TaW5Mo2 (I4/mmm)

The starting structure is a calculated one from the Alexandria database (agm003471472).

How was it computed?
We optimised the atoms and lattice with plane-wave r2SCAN in our DFT code, keeping the symmetry. For comparison we relaxed it with the hybrid HSE06 (our DFT code).

Computing times, on virtual CPUs of a shared AMD EPYC server
Method | k-points | One run
r2SCAN (our DFT code) | 8×8×8 | 53 s on 1 CPU
SCAN+rVV10 (VASP) | 8×8×8 | not given
r2SCAN+SOC (our DFT code) | 8×8×8 | 59 s on 2 CPUs
HSE06 (our DFT code) | 7×7×7 | 37 s on 8 CPUs
PBEsol+DMFT (w2dynamics) | 8×8×8 | not given
One run is the wall time to compute the 8-atom cell from scratch, at fixed geometry with those k-points, plus any analysis of its bands, orbitals and charges, which differs between methods. DMFT's k-points and times are for primitive cells, which can have fewer atoms, and one run covers its bands and all the iterations of its loop.

The resistivity is only the part that phonons cause in a perfect, ordered crystal, by the Boltzmann equation with harmonic phonons and no thermal expansion. In tests, half of 74 compounds measured 1.1 to 2 times r2SCAN's value, or 1.2 to 2.1 times PBEsol's, in part from their defects. A quarter measured more, carbides often several times as much, and a few about a third less than was computed. Spin-orbit coupling is left out, and can matter with Ta or W: in tests with Ta, W, Re, Ir and Pt, leaving it out put the resistivity 4 to 36% low. The mean over directions is the inverse of the mean conductivity, and is near a polycrystal's value. HSE06 tends to make a metal's bands too wide and its moments too large, so a GGA is often nearer to measurement.

Where are the atoms?
The crystal is tetragonal (I4/mmm). Its primitive cell in JSON:
{"lattice_angstrom": [[-3.1778, 3.1778, 3.1781], [3.1778, -3.1778, 3.1781], [3.1778, 3.1778, -3.1781]], "species": ["Mo", "Mo", "Ta", "W", "W", "W", "W", "W"], "fractional": [[0.5, 0.0, 0.5], [0.0, 0.5, 0.5], [0.0, 0.0, 0.0], [0.5, 0.5, 0.0], [0.5, 0.5, 0.5], [0.5, 0.0, 0.0], [0.0, 0.0, 0.5], [0.0, 0.5, 0.0]]}

What is known of its stability?
At 0 K, r2SCAN finds no imaginary vibration in a supercell of 64 atoms.

What does the calculation predict?
Property | Method and value
Formation energy (eV/atom) | r2SCAN gives −0.050, HSE06 gives −0.056
Volume per atom (Å³) | r2SCAN gives 16.05, HSE06 gives 15.91
Resistivity from phonons at 300 K (mean over directions), in μΩ cm | r2SCAN gives 4.68

It has no band gap in r2SCAN, and the states at the Fermi level are mainly W d and Mo d. It has none in HSE06 either. Dynamical mean-field theory (PBEsol+DMFT in w2dynamics; U = 3.2 eV and J = 0.53 eV on Mo d) describes the paramagnet at 600 K. Such results depend on U and J. The paramagnet is a Fermi liquid. It has a mass enhancement of 1.0 and no large unscreened d moment.